ZrTi4VN6 (P3m1)

This crystal was built from ZrTi4NbN6 (P3m1; itself made from TiN by substitution) by replacing Nb by V.

Method
We optimised the atoms and lattice with plane-wave r2SCAN in our DFT code, keeping the symmetry. For comparison we relaxed it with the hybrid HSE06 (our DFT code) and PBEsol (our DFT code).

Computing times, on virtual CPUs of a shared AMD EPYC server
Method | k-points | One run
r2SCAN (our DFT code) | 12×12×2 | 57 s on 1 CPU
r2SCAN (VASP) | 12×12×2 | not given
PBEsol (our DFT code) | 12×12×2 | 34 s on 1 CPU
r2SCAN+SOC (our DFT code) | 12×12×2 | 3.7 min on 2 CPUs
HSE06 (our DFT code) | 11×11×2 | 77 s on 4 CPUs
HSE12 (our DFT code) | 11×11×2 | 91 s on 4 CPUs
One run is the wall time to compute the 12-atom cell from scratch, at fixed geometry with those k-points, plus any analysis of its bands, orbitals and charges, which differs between methods.

HSE06 tends to make a metal's bands too wide and its moments too large, so a GGA is often nearer to measurement. The density of states is a broadened average over interpolated bands, and can be 20% or more from the value at the Fermi level itself.

Structure
The crystal is trigonal (P3m1). Its primitive cell in extended XYZ format, in Å:
12
Lattice="3.0206 0 0 -1.5103 2.6159 0 0 0 14.8084" pbc="T T T"
N 1.51 0.872 1.097
N 0 0 3.48
N 0 1.744 6.34
N 1.51 0.872 8.746
N 0 0 11.182
N 0 1.744 13.581
Ti 0 1.744 2.291
Ti 0 0 7.526
Ti 0 1.744 9.951
Ti 1.51 0.872 12.399
Zr 1.51 0.872 4.915
V 0 0 14.747

Stability
At 0 K, PBEsol finds an imaginary vibration in a supercell of 600 atoms, which may only come from too few k-points.

Properties
Property | Method and value
Formation energy (eV/atom) | r2SCAN gives −1.781, HSE06 gives −1.670, PBEsol gives −1.767
Volume per atom (Å³) | r2SCAN gives 9.75, HSE06 gives 9.57, PBEsol gives 9.55
Bulk modulus (GPa) | PBEsol gives 298
Density of states within 0.4 eV of E_F (states/eV per atom) | r2SCAN gives 0.47, HSE06 gives 0.35, PBEsol gives 0.47
Shear modulus (GPa) | PBEsol gives 187
Debye temperature from elasticity (K) | PBEsol gives 865

It has no band gap in r2SCAN, and the states at the Fermi level are mainly Ti d and V d. It has none in HSE06 or HSE12 either.